Computed properties of Zr3Co2Ni2Si5 (Pmm2)

This crystal was built from Ti3Co2Ni2Si5 (Pmm2; itself made from CoSi2 by substitution) by replacing Ti by Zr.

How was it computed?
Structure relaxed by PBE in a DFT program. Also run on that structure: r2SCAN. Relaxed separately: the machine-learned potential MACE-MPA-0.

Computing times, on virtual CPUs of a shared Intel Xeon (Granite Rapids) server
Method | k-points | One run
PBE | 8×9×3 | 1.7 min on 2 CPUs
r2SCAN | 8×9×3 | 5.5 min on 2 CPUs
MACE-MPA-0 | n/a | under 1 s on 1 CPU
One run is the wall time to compute the 12-atom cell from scratch, at fixed geometry with those k-points, plus any analysis of its bands, orbitals and charges, which differs between methods.

The density of states is a broadened average over interpolated bands, and can be 20% or more from the value at the Fermi level itself. The properties listed below are for a state with no moment on Co or Ni.

Where are the atoms?
Orthorhombic, Pmm2 (No. 25), with a = 4.017 Å, b = 4.028 Å, c = 11.679 Å
Si 1c (1/2, 0, 0.3803), 1c (1/2, 0, 0.6212), 1b (0, 1/2, 0.1360), 1b (0, 1/2, 0.3716), 1c (1/2, 0, 0.8656)
Zr 1b (0, 1/2, 0.6117), 1b (0, 1/2, 0.8849), 1c (1/2, 0, 0.1278)
Co 1d (1/2, 1/2, 0.7463), 1a (0, 0, 0.4838)
Ni 1a (0, 0, 0.0064), 1d (1/2, 1/2, 0.2644)

What does the calculation predict?
Property | Method and value
Formation energy (eV/atom) | PBE gives −0.530, MACE-MPA-0 gives −0.502
Volume per atom (Å³) | PBE gives 15.75, MACE-MPA-0 gives 15.77
Bulk modulus (GPa) | MACE-MPA-0 gives 146
Density of states within 0.4 eV of E_F (states/eV per atom) | PBE gives 0.39, r2SCAN gives 0.35

It has no band gap in PBE.

What is known of its stability?
At 0 K, MACE-MPA-0 finds no imaginary vibration in a supercell of 48 atoms.